Na3Co3GeO8 (P2/m)

This crystal was modelled from Na3Cr3GeO8 (P2/m; itself made from Li3Cr3SiO8 by substitution) by replacing Cr by Co.

How was it computed?
We optimised the atoms and lattice with plane-wave PBEsol in VASP, keeping the symmetry. We then ran PBEsol+U (Quantum ESPRESSO; U = 4.5 eV on Co 3d and 3.5 eV on Cr 3d with atomic projectors) on the result. For comparison we relaxed it with the machine-learned potential SevenNet-l3i5.

Computing times, on virtual CPUs of a shared server
Method | k-points | One run
PBEsol (VASP) | 7×5×6 | not given
PBEsol+U (Quantum ESPRESSO) | 7×5×6 | 3.5 min on 6 CPUs
r2SCAN (GPAW) | 7×5×6 | not given
SevenNet-l3i5 | n/a | 1.6 s on 1 CPU
One run is the wall time to compute the 15-atom cell from scratch, at fixed geometry with those k-points, plus any analysis of its bands, orbitals and charges, which differs between methods.

The properties listed below are for a state with no moment on Co.

What does the calculation predict?
Property | Method and value
Band gap (eV) | PBEsol gives 0.88, PBEsol+U gives 2.38
Formation energy (eV/atom) | PBEsol gives −1.523
Volume per atom (Å³) | PBEsol gives 10.02, SevenNet-l3i5 gives 10.51
Bulk modulus (GPa) | SevenNet-l3i5 gives 110

In PBEsol the gap is nearly direct; the valence edge is mainly Co d; the conduction edge is mainly Co d. In Quantum ESPRESSO, PBEsol gives a band gap of 0.99 eV.

What is known of its stability?
At 0 K, SevenNet-l3i5 finds no imaginary vibration in a supercell of 30 atoms.

Where are the atoms?
The crystal is monoclinic (P2/m). Its primitive cell in POSCAR format:
Na3Co3GeO8
1.0
0 4.9293 0.001
5.7365 0 0
0 -1.7273 -5.317
O Na Co Ge
8 3 3 1
Direct
0.7682 0.5 0.3166
0.2318 0.5 0.6834
0.7692 0 0.3171
0.2308 0 0.6829
0.7299 0.7523 0.6854
0.2701 0.7523 0.3146
0.7299 0.2477 0.6854
0.2701 0.2477 0.3146
0 0 0
0.5 0.7403 0
0.5 0.2597 0
0.5 0 0.5
0 0.7511 0.5
0 0.2489 0.5
0.5 0.5 0.5